Relaxed structures: Pd7B3

In Pd7B3, one B atom in 12 was replaced by C or P. All runs used one cell of 40 atoms, in which the atoms and the lattice relaxed.

Pd7B3 (P63mc), relaxed in r2SCAN (our DFT code):
{"group": "P6_3mc", "cell": {"a": 7.638, "c": 4.878}, "sites": [["B", "6c", 0.1887, 0.3773, 0.7717], ["Pd", "2b", "1/3", "2/3", 0.0001], ["Pd", "6c", 0.0915, 0.5458, 0.526], ["Pd", "6c", 0.1235, 0.247, 0.1658]]}

Pd7B3 (P63mc), relaxed in PBEsol (our DFT code):
{"group": "P6_3mc", "cell": {"a": 7.58, "c": 4.837}, "sites": [["B", "6c", 0.1887, 0.3774, 0.7721], ["Pd", "2b", "1/3", "2/3", 0.0001], ["Pd", "6c", 0.091, 0.5455, 0.521], ["Pd", "6c", 0.1236, 0.2471, 0.1703]]}

Pd7B3 (P63mc), relaxed in vdW-DF2 (VASP):
{"group": "P6_3mc", "cell": {"a": 7.929, "c": 5.075}, "sites": [["B", "6c", 0.1886, 0.3772, 0.7699], ["Pd", "2b", "1/3", "2/3", 0.0066], ["Pd", "6c", 0.0927, 0.5464, 0.5402], ["Pd", "6c", 0.1231, 0.2461, 0.1512]]}

Pd7B3 (P63mc), relaxed in r2SCAN+D3(BJ)-ATM (our DFT code):
{"group": "P6_3mc", "cell": {"a": 7.618, "c": 4.863}, "sites": [["B", "6c", 0.1887, 0.3773, 0.2282], ["Pd", "2b", "1/3", "2/3", 0.9995], ["Pd", "6c", 0.0914, 0.5457, 0.4753], ["Pd", "6c", 0.1235, 0.2471, 0.8331]]}

Pd7B3 (P63mc), relaxed in HSE06 (our DFT code):
{"group": "P6_3mc", "cell": {"a": 7.629, "c": 4.855}, "sites": [["B", "6c", 0.1893, 0.3787, 0.2286], ["Pd", "2b", "1/3", "2/3", 0.0002], ["Pd", "6c", 0.0917, 0.5459, 0.4724], ["Pd", "6c", 0.1234, 0.2467, 0.8354]]}

C substituting for B in Pd7B3 (P63mc), 1 in 12, relaxed in r2SCAN (our DFT code):
40
Lattice="7.6351 0.0097 -0.0234 -3.8092 6.6171 0.0234 -0.0303 0.0175 9.7577" pbc="T T T"
Pd 0.009 4.412 0.015
B 0.011 2.486 1.124
B 1.679 5.375 1.124
C -1.67 5.382 1.17
Pd 1.411 0.816 1.636
Pd 6.212 0.831 1.616
Pd 3.825 4.997 1.636
Pd -1.4 3.64 2.288
Pd 1.38 3.621 2.316
Pd -0.026 6.019 2.288
Pd 3.81 2.218 2.432
B 5.456 1.268 3.536
B 2.142 1.278 3.557
B 3.791 4.133 3.557
Pd -0.019 1.659 4.064
Pd -2.434 5.823 4.115
Pd 2.38 5.814 4.064
Pd 3.798 0.615 4.729
Pd 5.192 3.03 4.729
Pd 2.42 3.02 4.763
Pd -0.016 4.427 4.888
B -0.016 2.512 5.994
B -1.671 5.383 6.016
B 1.643 5.384 5.994
Pd 1.389 0.825 6.522
Pd 6.202 0.837 6.477
Pd 3.806 5.011 6.522
Pd -1.399 3.622 7.196
Pd 1.366 3.629 7.198
Pd -0.011 6.027 7.196
Pd 3.796 2.226 7.292
B 2.144 1.273 8.426
B 5.461 1.265 8.39
B 3.795 4.133 8.426
Pd -0.012 1.64 8.953
Pd -2.39 5.798 9.023
Pd 2.4 5.817 8.953
Pd 3.822 0.636 9.595
Pd 2.413 3.024 9.633
Pd 5.186 2.999 9.595

C substituting for B in Pd7B3 (P63mc), 1 in 12, relaxed in PBEsol (our DFT code):
40
Lattice="7.5738 0.0121 -0.0172 -3.7764 6.5651 0.0172 -0.0223 0.0129 9.6728" pbc="T T T"
Pd -0.004 4.387 0.021
B 0.015 2.465 1.114
C -1.646 5.335 1.142
B 1.671 5.332 1.114
Pd 1.409 0.801 1.596
Pd 6.167 0.824 1.586
Pd 3.808 4.956 1.596
Pd -1.388 3.612 2.292
Pd 1.377 3.59 2.319
Pd -0.025 5.974 2.292
Pd 3.785 2.199 2.411
B 2.132 1.263 3.524
B 5.418 1.256 3.511
B 3.769 4.099 3.524
Pd -0.013 1.645 4.004
Pd 2.367 5.766 4.004
Pd -2.407 5.775 4.053
Pd 3.773 0.606 4.715
Pd 2.404 2.997 4.744
Pd 5.159 3.007 4.715
Pd -0.01 4.39 4.843
B -0.011 2.491 5.939
B 1.635 5.341 5.939
B -1.651 5.338 5.958
Pd 1.384 0.818 6.443
Pd 6.157 0.83 6.404
Pd 3.781 4.97 6.443
Pd 3.771 2.207 7.231
Pd -1.386 3.591 7.156
Pd 1.363 3.598 7.158
Pd -0.005 5.982 7.156
B 5.422 1.254 8.321
B 2.133 1.261 8.352
B 3.771 4.1 8.352
Pd -0.008 1.627 8.854
Pd -2.366 5.751 8.915
Pd 2.384 5.771 8.854
Pd 3.795 0.629 9.54
Pd 5.15 2.976 9.54
Pd 2.393 3.003 9.573

C substituting for B in Pd7B3 (P63mc), 1 in 12, relaxed in vdW-DF2 (VASP) (doubtful: this method may have relaxed the cell to another structure than the given one):
40
Lattice="7.9442 -0.0007 -0.148 -3.9727 6.8795 0.148 -0.1896 0.1094 10.1841" pbc="T T T"
B -0.128 2.669 1.116
B 1.596 5.655 1.116
C -2.05 5.769 1.585
Pd 6.373 0.906 1.659
Pd 1.345 0.936 1.83
Pd 3.833 5.246 1.83
Pd -1.536 3.849 2.327
Pd 1.327 3.82 2.326
Pd -0.13 6.285 2.327
Pd 3.874 2.349 2.473
B 5.568 1.371 3.582
B 2.122 1.406 3.747
B 3.814 4.338 3.747
Pd -0.12 1.771 4.34
Pd 2.378 6.097 4.34
Pd -2.638 6.109 4.492
Pd 3.865 0.69 4.786
Pd 5.306 3.187 4.786
Pd 2.427 3.185 4.898
Pd -0.107 4.648 5.09
B -0.088 2.657 6.278
B 1.626 5.627 6.278
B -1.835 5.645 6.387
Pd 6.388 0.898 6.707
Pd 1.369 0.884 6.903
Pd 3.89 5.251 6.903
Pd 1.346 3.809 7.445
Pd 3.868 2.353 7.534
Pd -1.519 3.796 7.46
Pd -0.075 6.296 7.46
B 5.596 1.355 8.611
B 2.143 1.361 8.818
B 3.865 4.343 8.818
Pd -0.085 1.729 9.412
Pd 2.432 6.088 9.412
Pd -2.585 6.078 9.723
Pd 3.94 0.669 9.841
Pd 5.362 3.132 9.841
Pd 2.485 3.151 10
Pd -0.024 4.599 10.051

C substituting for B in Pd7B3 (P63mc), 1 in 12, relaxed in r2SCAN+D3(BJ)-ATM (our DFT code):
40
Lattice="7.614 0.0096 -0.0214 -3.7987 6.5988 0.0214 -0.0277 0.016 9.725" pbc="T T T"
Pd 0.006 4.402 0.014
B 0.012 2.478 1.12
B 1.675 5.359 1.12
C -1.662 5.365 1.161
Pd 1.409 0.812 1.624
Pd 6.196 0.828 1.607
Pd 3.816 4.982 1.624
Pd -1.395 3.628 2.288
Pd 1.377 3.61 2.315
Pd -0.024 6.002 2.288
Pd 3.801 2.211 2.423
B 2.138 1.272 3.545
B 5.442 1.263 3.525
B 3.782 4.121 3.545
Pd -0.017 1.653 4.044
Pd 2.375 5.797 4.044
Pd -2.425 5.806 4.093
Pd 3.789 0.613 4.721
Pd 5.179 3.021 4.721
Pd 2.415 3.012 4.753
Pd -0.014 4.414 4.868
B -0.014 2.504 5.974
B -1.665 5.367 5.994
B 1.64 5.369 5.974
Pd 1.387 0.823 6.494
Pd 6.186 0.834 6.452
Pd 3.797 4.996 6.494
Pd -1.394 3.611 7.178
Pd 1.364 3.618 7.18
Pd -0.009 6.01 7.178
Pd 3.787 2.219 7.267
B 2.14 1.269 8.397
B 5.447 1.261 8.364
B 3.786 4.121 8.397
Pd -0.011 1.635 8.918
Pd 2.394 5.8 8.918
Pd -2.383 5.782 8.982
Pd 3.812 0.633 9.572
Pd 2.407 3.016 9.607
Pd 5.173 2.99 9.572

C substituting for B in Pd7B3 (P63mc), 1 in 12, relaxed in HSE06 (our DFT code):
40
Lattice="7.6269 0.0099 -0.0247 -3.8049 6.61 0.0247 -0.0321 0.0185 9.706" pbc="T T T"
Pd 0.008 4.409 0.022
B 0.015 2.489 1.121
B 1.674 5.363 1.121
C -1.647 5.364 1.163
Pd 1.406 0.812 1.633
Pd 6.206 0.83 1.613
Pd 3.822 4.996 1.633
Pd -1.402 3.645 2.264
Pd 1.375 3.62 2.299
Pd -0.035 6.012 2.264
Pd 3.805 2.217 2.42
B 2.148 1.283 3.537
B 5.443 1.271 3.519
B 3.785 4.118 3.537
Pd -0.019 1.655 4.047
Pd 2.379 5.809 4.047
Pd -2.432 5.817 4.099
Pd 3.793 0.616 4.694
Pd 2.42 3.016 4.731
Pd 5.185 3.027 4.694
Pd -0.016 4.422 4.864
B -0.016 2.519 5.964
B -1.663 5.373 5.987
B 1.632 5.374 5.964
Pd 6.196 0.836 6.447
Pd 1.386 0.823 6.495
Pd 3.802 5.008 6.495
Pd -1.397 3.62 7.151
Pd 1.363 3.627 7.153
Pd -0.011 6.02 7.151
Pd 3.79 2.225 7.253
B 5.442 1.271 8.344
B 2.146 1.282 8.382
B 3.785 4.121 8.382
Pd -0.014 1.637 8.911
Pd 2.397 5.814 8.911
Pd -2.388 5.792 8.993
Pd 3.814 0.639 9.535
Pd 5.175 2.997 9.535
Pd 2.409 3.023 9.576

P substituting for B in Pd7B3 (P63mc), 1 in 12, relaxed in r2SCAN (our DFT code):
40
Lattice="7.7039 -0.0322 -0.0062 -3.8799 6.6557 0.0062 -0.0082 0.0047 9.8012" pbc="T T T"
B 0.021 2.484 1.107
P -1.727 5.413 1.092
B 1.683 5.364 1.107
Pd 6.285 0.787 1.604
Pd 1.413 0.891 1.705
Pd 3.758 4.954 1.705
Pd 1.368 3.626 2.335
Pd -1.362 3.516 2.36
Pd 0.098 6.045 2.36
Pd 3.823 2.208 2.487
B 5.491 1.245 3.523
B 2.155 1.257 3.655
B 3.813 4.129 3.655
Pd -0.034 1.637 4.114
Pd -2.441 5.825 4.111
Pd 2.39 5.834 4.114
Pd 3.843 0.607 4.786
Pd 2.414 3.022 4.783
Pd 5.22 2.991 4.786
Pd -0.025 4.43 4.923
B -0.02 2.51 6.029
B -1.694 5.393 6.046
B 1.64 5.386 6.029
Pd 1.423 0.83 6.491
Pd 3.817 4.976 6.491
Pd 6.278 0.791 6.563
Pd -1.405 3.618 7.214
Pd 1.387 3.615 7.225
Pd -0.012 6.031 7.214
Pd 3.848 2.194 7.346
B 2.158 1.31 8.413
B 3.768 4.099 8.413
B 5.507 1.236 8.479
Pd -2.483 5.849 8.792
Pd -0.005 1.64 8.984
Pd 2.402 5.808 8.984
Pd 3.808 0.601 9.65
Pd 5.208 3.025 9.65
Pd 2.448 3.002 9.68
Pd 0.039 4.393 9.769

P substituting for B in Pd7B3 (P63mc), 1 in 12, relaxed in PBEsol (our DFT code):
40
Lattice="7.6413 -0.0318 -0.0098 -3.8482 6.6016 0.0098 -0.0128 0.0074 9.7202" pbc="T T T"
B 0.005 2.472 1.098
B 1.655 5.33 1.098
P -1.713 5.369 1.072
Pd 6.218 0.79 1.565
Pd 1.392 0.885 1.669
Pd 3.723 4.922 1.669
Pd 1.35 3.601 2.337
Pd -1.368 3.502 2.369
Pd 0.077 6.004 2.369
Pd 3.785 2.195 2.464
B 5.449 1.234 3.496
B 2.14 1.242 3.619
B 3.787 4.095 3.619
Pd -0.032 1.623 4.057
Pd -2.417 5.776 4.056
Pd 2.371 5.786 4.057
Pd 3.817 0.599 4.771
Pd 2.392 2.999 4.761
Pd 5.182 2.965 4.771
Pd -0.025 4.395 4.884
B -0.017 2.488 5.976
B -1.678 5.349 6
B 1.63 5.34 5.976
Pd 1.416 0.822 6.414
Pd 3.789 4.933 6.414
Pd 6.23 0.783 6.484
Pd -1.391 3.584 7.181
Pd 1.387 3.579 7.19
Pd -0.006 5.982 7.181
Pd 3.822 2.173 7.285
B 2.133 1.31 8.342
B 3.725 4.068 8.342
B 5.461 1.227 8.405
Pd -2.469 5.805 8.7
Pd -0.009 1.629 8.893
Pd 2.378 5.763 8.893
Pd 3.769 0.593 9.594
Pd 2.423 2.981 9.63
Pd 5.164 3.01 9.594
Pd 0.035 4.36 9.679

P substituting for B in Pd7B3 (P63mc), 1 in 12, relaxed in vdW-DF2 (VASP):
40
Lattice="8.0001 -0.0262 -0.0083 -4.0228 6.9152 0.0083 -0.0109 0.0063 10.2067" pbc="T T T"
B 0.051 2.57 1.159
P -1.798 5.631 1.169
B 1.777 5.56 1.159
Pd 6.564 0.803 1.751
Pd 1.472 0.936 1.858
Pd 3.903 5.146 1.858
Pd -1.377 3.614 2.393
Pd 1.433 3.765 2.36
Pd 0.159 6.274 2.393
Pd 3.992 2.288 2.546
B 5.676 1.316 3.651
B 2.214 1.316 3.826
B 3.945 4.314 3.826
Pd -0.053 1.709 4.366
Pd -2.565 6.073 4.374
Pd 2.471 6.081 4.366
Pd 3.967 0.653 4.906
Pd 2.505 3.146 4.913
Pd 5.395 3.127 4.906
Pd -0.037 4.614 5.089
B -0.034 2.619 6.293
B -1.765 5.612 6.297
B 1.692 5.609 6.293
Pd 1.453 0.882 6.832
Pd 3.94 5.19 6.832
Pd 6.507 0.836 6.916
Pd -1.474 3.779 7.433
Pd -0.033 6.276 7.433
Pd 1.408 3.78 7.457
Pd 3.978 2.296 7.615
B 2.267 1.346 8.76
B 5.73 1.284 8.845
B 3.945 4.252 8.76
Pd -2.556 6.068 9.187
Pd 0.012 1.688 9.43
Pd 2.522 6.035 9.43
Pd 3.982 0.63 9.97
Pd 2.561 3.114 9.997
Pd 5.423 3.125 9.97
Pd 0.052 4.562 10.158

P substituting for B in Pd7B3 (P63mc), 1 in 12, relaxed in r2SCAN+D3(BJ)-ATM (our DFT code):
40
Lattice="7.6822 -0.0321 -0.0063 -3.8689 6.6369 0.0063 -0.0083 0.0048 9.7673" pbc="T T T"
B 0.018 2.479 1.102
P -1.722 5.397 1.087
B 1.675 5.35 1.102
Pd 6.264 0.787 1.592
Pd 1.407 0.889 1.693
Pd 3.746 4.942 1.693
Pd 1.363 3.616 2.333
Pd -1.361 3.509 2.359
Pd 0.094 6.029 2.359
Pd 3.812 2.203 2.475
B 5.477 1.241 3.511
B 2.15 1.252 3.641
B 3.804 4.117 3.641
Pd -0.033 1.631 4.094
Pd -2.432 5.808 4.09
Pd 2.384 5.818 4.094
Pd 3.834 0.605 4.777
Pd 2.408 3.013 4.771
Pd 5.206 2.982 4.777
Pd -0.025 4.417 4.904
B -0.019 2.503 6.008
B -1.688 5.378 6.026
B 1.637 5.37 6.008
Pd 1.42 0.827 6.463
Pd 6.261 0.788 6.535
Pd 3.808 4.962 6.463
Pd -1.4 3.607 7.196
Pd 1.386 3.603 7.206
Pd -0.01 6.014 7.196
Pd 3.839 2.187 7.32
B 2.151 1.308 8.384
B 3.756 4.088 8.384
B 5.492 1.233 8.45
Pd -2.477 5.834 8.758
Pd -0.005 1.635 8.947
Pd 2.395 5.792 8.947
Pd 3.796 0.599 9.624
Pd 5.193 3.018 9.624
Pd 2.441 2.994 9.654
Pd 0.039 4.381 9.731

P substituting for B in Pd7B3 (P63mc), 1 in 12, relaxed in HSE06 (our DFT code):
40
Lattice="7.6963 -0.0303 0.0011 -3.8744 6.6501 -0.0011 0.001 -0.0006 9.7421" pbc="T T T"
B 0.027 2.489 1.099
P -1.715 5.403 1.1
B 1.68 5.352 1.099
Pd 6.288 0.783 1.61
Pd 1.418 0.883 1.69
Pd 3.766 4.95 1.69
Pd -1.353 3.511 2.334
Pd 1.372 3.621 2.309
Pd 0.105 6.036 2.334
Pd 3.827 2.204 2.474
B 5.481 1.249 3.509
B 2.166 1.259 3.633
B 3.815 4.115 3.633
Pd -0.025 1.63 4.093
Pd -2.431 5.817 4.073
Pd 2.398 5.827 4.093
Pd 2.42 3.016 4.746
Pd 3.844 0.607 4.753
Pd 5.218 2.987 4.753
Pd -0.019 4.424 4.892
B -0.015 2.515 5.994
B -1.682 5.384 6.004
B 1.636 5.376 5.994
Pd 1.424 0.823 6.46
Pd 6.277 0.789 6.535
Pd 3.821 4.975 6.46
Pd -1.4 3.617 7.161
Pd 1.386 3.613 7.171
Pd -0.011 6.024 7.161
Pd 3.847 2.192 7.306
B 5.498 1.239 8.433
B 2.172 1.305 8.366
B 3.778 4.086 8.366
Pd -2.475 5.842 8.763
Pd 0.002 1.634 8.932
Pd 2.408 5.801 8.932
Pd 3.812 0.598 9.591
Pd 2.453 2.997 9.608
Pd 5.21 3.019 9.591
Pd 0.041 4.389 9.716
